Relaxed structures: LiGaO2

In LiGaO2, every Ga atom was replaced by Al or In. Each began in the structure of LiGaO2, and the atoms and the lattice relaxed within its symmetry.

LiAlO2 (Cmmm), relaxed in PBE (VASP):
{"group": "Cmmm", "cell": {"a": 7.468, "b": 7.61, "c": 3.016}, "sites": [["Al", "4g", 0.1711, 0.5, 0], ["Li", "4j", 0, 0.1752, 0.5], ["O", "4h", 0.2019, 0, 0.5], ["O", "4i", 0, 0.3312, 0]]}

LiAlO2 (Cmmm), held on the lattice of LiGaO2, relaxed in PBE (VASP):
{"group": "Cmmm", "cell": {"a": 7.689, "b": 7.752, "c": 3.109}, "sites": [["Al", "4i", 0, 0.3327, 0], ["Li", "4h", 0.178, 0, 0.5], ["O", "4g", 0.1674, 0.5, 0], ["O", "4j", 0, 0.2116, 0.5]]}
